Computed properties of Na2BeO2 (I4/mmm)

Na2BeO2 was derived from Na2HgO2 (I4/mmm) by replacing Hg by Be.

How was it computed?
PBEsol: plane-wave DFT (Quantum ESPRESSO), gave the structure
SevenNet-l3i5: machine-learned potential, relaxed for itself

Computing times, on virtual CPUs of a shared server
Method | k-points | One run
PBEsol (Quantum ESPRESSO) | 10×10×10 | 1.9 min on 2 CPUs
SevenNet-l3i5 | n/a | under 1 s on 1 CPU
One run is the wall time to compute the 5-atom cell from scratch, at fixed geometry with those k-points, plus any analysis of its bands, orbitals and charges, which differs between methods.

Where are the atoms?
The crystal is tetragonal (I4/mmm). Its primitive cell in JSON:
{"lattice_angstrom": [[0.0, -3.3755, 0.0], [-3.3755, 0.0, 0.0], [1.6878, -1.6878, -5.6605]], "species": ["O", "O", "Na", "Na", "Be"], "fractional": [[0.8728, 0.1272, 0.2545], [0.1272, 0.8728, 0.7455], [0.6657, 0.3343, 0.6686], [0.3343, 0.6657, 0.3314], [0.0, 0.0, 0.0]]}

Na has 5 O at 2.34 to 2.43 Å.

What does the calculation predict?
Property | PBEsol | SevenNet-l3i5
Band gap (eV) | 2.38 | n/a
Formation energy (eV/atom) | −1.781 | −1.798
Volume per atom (Å³) | 12.90 | 13.15
Bulk modulus (GPa) | n/a | 48
Harmonic-mean electron mass (m_e) | 0.428 | n/a

In PBEsol the gap is indirect; the valence edge is mainly O p; the conduction edge is mainly Na s and O s.

What is known of its stability?
At 0 K, SevenNet-l3i5 finds no imaginary vibration in a supercell of 20 atoms.